Relaxed structures: MnTe2

In MnTe2, one Mn atom in 8 was replaced by Al, Cr or Nb. All runs used one cell of 24 atoms, in which the atoms and the lattice relaxed.

Al substituting for Mn in MnTe2 (Cmcm), 1 in 8, spin-polarized, relaxed in rVV10:
{"group": "Amm2", "cell": {"a": 12.451, "b": 7.84, "c": 13.263}, "sites": [["Al", "2b", 0.5, 0, 0.5035], ["Mn", "2a", 0, 0, 0.4959], ["Mn", "2a", 0, 0, 0.9935], ["Mn", "2b", 0.5, 0, 0.008], ["Mn", "4d", 0, 0.2472, 0.7479], ["Mn", "4e", 0.5, 0.2445, 0.2524], ["Te", "4c", 0.1245, 0, 0.1627], ["Te", "4c", 0.1272, 0, 0.6632], ["Te", "4c", 0.3667, 0, 0.3326], ["Te", "4c", 0.3758, 0, 0.8373], ["Te", "8f", 0.1279, 0.2495, 0.9134], ["Te", "8f", 0.3677, 0.2444, 0.0883]]}

Cr substituting for Mn in MnTe2 (Cmcm), 1 in 8, spin-polarized, relaxed in rVV10:
{"group": "Amm2", "cell": {"a": 12.554, "b": 7.755, "c": 13.092}, "sites": [["Cr", "2b", 0.5, 0, 0.5014], ["Mn", "2a", 0, 0, 0.4965], ["Mn", "2a", 0, 0, 0.9951], ["Mn", "2b", 0.5, 0, 0.0025], ["Mn", "4d", 0, 0.249, 0.7472], ["Mn", "4e", 0.5, 0.2486, 0.2553], ["Te", "4c", 0.1251, 0, 0.1632], ["Te", "4c", 0.1273, 0, 0.6635], ["Te", "4c", 0.3701, 0, 0.336], ["Te", "4c", 0.3724, 0, 0.8366], ["Te", "8f", 0.1273, 0.2499, 0.4139], ["Te", "8f", 0.373, 0.2499, 0.0863]]}

Nb substituting for Mn in MnTe2 (Cmcm), 1 in 8, spin-polarized, relaxed in rVV10:
{"group": "Amm2", "cell": {"a": 12.763, "b": 7.738, "c": 13.042}, "sites": [["Mn", "2a", 0, 0, 0.4969], ["Mn", "2a", 0, 0, 0.9932], ["Mn", "2b", 0.5, 0, 0.0042], ["Mn", "4d", 0, 0.2471, 0.7496], ["Mn", "4e", 0.5, 0.2454, 0.2527], ["Nb", "2b", 0.5, 0, 0.501], ["Te", "4c", 0.1208, 0, 0.1637], ["Te", "4c", 0.1259, 0, 0.6649], ["Te", "4c", 0.3655, 0, 0.3315], ["Te", "4c", 0.376, 0, 0.8347], ["Te", "8f", 0.1269, 0.2499, 0.915], ["Te", "8f", 0.3676, 0.245, 0.0877]]}
